Relaxed structures: LiGaSi

In LiGaSi, one Ga atom in 16 was replaced by Al or Zn. All runs used one cell of 48 atoms, in which the atoms and the lattice relaxed.

LiGaSi (F-43m), relaxed in PBEsol (our DFT code):
{"group": "F-43m", "cell": {"a": 5.813}, "sites": [["Ga", "4d", 0.25, 0.25, 0.75], ["Li", "4a", 0, 0, 0], ["Si", "4b", 0, 0, 0.5]]}

LiGaSi (F-43m), relaxed in WC (GPAW):
{"group": "F-43m", "cell": {"a": 5.867}, "sites": [["Ga", "4d", 0.25, 0.25, 0.75], ["Li", "4a", 0, 0, 0], ["Si", "4b", 0, 0, 0.5]]}

LiGaSi (F-43m), relaxed in r2SCAN+D3(BJ) (our DFT code):
{"group": "F-43m", "cell": {"a": 5.79}, "sites": [["Ga", "4d", 0.25, 0.25, 0.75], ["Li", "4a", 0, 0, 0], ["Si", "4b", 0, 0, 0.5]]}

LiGaSi (F-43m), relaxed in revPBE0 (our DFT code):
{"group": "F-43m", "cell": {"a": 5.867}, "sites": [["Ga", "4d", 0.25, 0.25, 0.75], ["Li", "4a", 0, 0, 0], ["Si", "4b", 0, 0, 0.5]]}

LiGaSi (F-43m), relaxed in HSE06 (our DFT code):
{"group": "F-43m", "cell": {"a": 5.841}, "sites": [["Ga", "4d", 0.25, 0.25, 0.75], ["Li", "4a", 0, 0, 0], ["Si", "4b", 0, 0, 0.5]]}

Al substituting for Ga in LiGaSi (F-43m), 1 in 16, relaxed in r2SCAN (our DFT code):
{"group": "I-43m", "cell": {"a": 11.676}, "sites": [["Al", "2a", 0, 0, 0], ["Ga", "6b", 0, 0, 0.5], ["Ga", "24g", 0.0005, 0.2504, 0.2504], ["Li", "8c", 0.1286, 0.1286, 0.8714], ["Li", "24g", 0.125, 0.125, 0.3749], ["Si", "8c", 0.1254, 0.1254, 0.1254], ["Si", "24g", 0.1248, 0.1248, 0.6249]]}

Al substituting for Ga in LiGaSi (F-43m), 1 in 16, relaxed in PBEsol (our DFT code):
{"group": "I-43m", "cell": {"a": 11.639}, "sites": [["Al", "2a", 0, 0, 0], ["Ga", "6b", 0, 0, 0.5], ["Ga", "24g", 0.0005, 0.2505, 0.2505], ["Li", "8c", 0.1284, 0.1284, 0.8716], ["Li", "24g", 0.1249, 0.1249, 0.3749], ["Si", "8c", 0.1255, 0.1255, 0.1255], ["Si", "24g", 0.1247, 0.1247, 0.6249]]}

Al substituting for Ga in LiGaSi (F-43m), 1 in 16, relaxed in r2SCAN+D3(BJ) (our DFT code):
{"group": "I-43m", "cell": {"a": 11.595}, "sites": [["Al", "2a", 0, 0, 0], ["Ga", "6b", 0, 0, 0.5], ["Ga", "24g", 0.0005, 0.2504, 0.2504], ["Li", "8c", 0.1285, 0.1285, 0.8715], ["Li", "24g", 0.125, 0.125, 0.3749], ["Si", "8c", 0.1254, 0.1254, 0.1254], ["Si", "24g", 0.1248, 0.1248, 0.6249]]}

Al substituting for Ga in LiGaSi (F-43m), 1 in 16, relaxed in revPBE0 (our DFT code):
{"group": "I-43m", "cell": {"a": 11.746}, "sites": [["Al", "2a", 0, 0, 0], ["Ga", "6b", 0, 0, 0.5], ["Ga", "24g", 0.0004, 0.2503, 0.2503], ["Li", "8c", 0.128, 0.128, 0.872], ["Li", "24g", 0.125, 0.125, 0.3749], ["Si", "8c", 0.1252, 0.1252, 0.1252], ["Si", "24g", 0.1248, 0.1248, 0.6249]]}

Al substituting for Ga in LiGaSi (F-43m), 1 in 16, relaxed in HSE06 (our DFT code):
{"group": "I-43m", "cell": {"a": 11.694}, "sites": [["Al", "2a", 0, 0, 0], ["Ga", "6b", 0, 0, 0.5], ["Ga", "24g", 0.0004, 0.2504, 0.2504], ["Li", "8c", 0.1281, 0.1281, 0.8719], ["Li", "24g", 0.125, 0.125, 0.3749], ["Si", "8c", 0.1252, 0.1252, 0.1252], ["Si", "24g", 0.1248, 0.1248, 0.6249]]}

Zn substituting for Ga in LiGaSi (F-43m), 1 in 16, relaxed in r2SCAN (our DFT code):
{"group": "I-43m", "cell": {"a": 11.646}, "sites": [["Ga", "6b", 0, 0, 0.5], ["Ga", "24g", 0.0003, 0.2494, 0.2494], ["Li", "8c", 0.1208, 0.1208, 0.8792], ["Li", "24g", 0.1252, 0.3743, 0.6257], ["Si", "8c", 0.1237, 0.1237, 0.1237], ["Si", "24g", 0.1249, 0.1249, 0.625], ["Zn", "2a", 0, 0, 0]]}

Zn substituting for Ga in LiGaSi (F-43m), 1 in 16, relaxed in PBEsol (our DFT code):
{"group": "I-43m", "cell": {"a": 11.608}, "sites": [["Ga", "6b", 0, 0, 0.5], ["Ga", "24g", 0.0004, 0.2493, 0.2493], ["Li", "8c", 0.1211, 0.1211, 0.8789], ["Li", "24g", 0.1251, 0.3743, 0.6257], ["Si", "8c", 0.1234, 0.1234, 0.1234], ["Si", "24g", 0.125, 0.125, 0.625], ["Zn", "2a", 0, 0, 0]]}

Zn substituting for Ga in LiGaSi (F-43m), 1 in 16, relaxed in WC (GPAW):
{"group": "I-43m", "cell": {"a": 11.715}, "sites": [["Ga", "6b", 0, 0, 0.5], ["Ga", "24g", 0.0004, 0.2492, 0.2492], ["Li", "8c", 0.1209, 0.1209, 0.8791], ["Li", "24g", 0.125, 0.3742, 0.6258], ["Si", "8c", 0.1229, 0.1229, 0.1229], ["Si", "24g", 0.125, 0.125, 0.625], ["Zn", "2a", 0, 0, 0]]}

Zn substituting for Ga in LiGaSi (F-43m), 1 in 16, relaxed in r2SCAN+D3(BJ) (our DFT code):
{"group": "I-43m", "cell": {"a": 11.564}, "sites": [["Ga", "6b", 0, 0, 0.5], ["Ga", "24g", 0.0003, 0.2494, 0.2494], ["Li", "8c", 0.1209, 0.1209, 0.8791], ["Li", "24g", 0.1252, 0.3743, 0.6257], ["Si", "8c", 0.1237, 0.1237, 0.1237], ["Si", "24g", 0.1249, 0.1249, 0.625], ["Zn", "2a", 0, 0, 0]]}

Zn substituting for Ga in LiGaSi (F-43m), 1 in 16, relaxed in HSE06 (our DFT code):
{"group": "I-43m", "cell": {"a": 11.673}, "sites": [["Ga", "6b", 0, 0, 0.5], ["Ga", "24g", 0.0003, 0.2495, 0.2495], ["Li", "8c", 0.1207, 0.1207, 0.8793], ["Li", "24g", 0.1252, 0.3743, 0.6257], ["Si", "8c", 0.1242, 0.1242, 0.1242], ["Si", "24g", 0.1249, 0.1249, 0.625], ["Zn", "2a", 0, 0, 0]]}
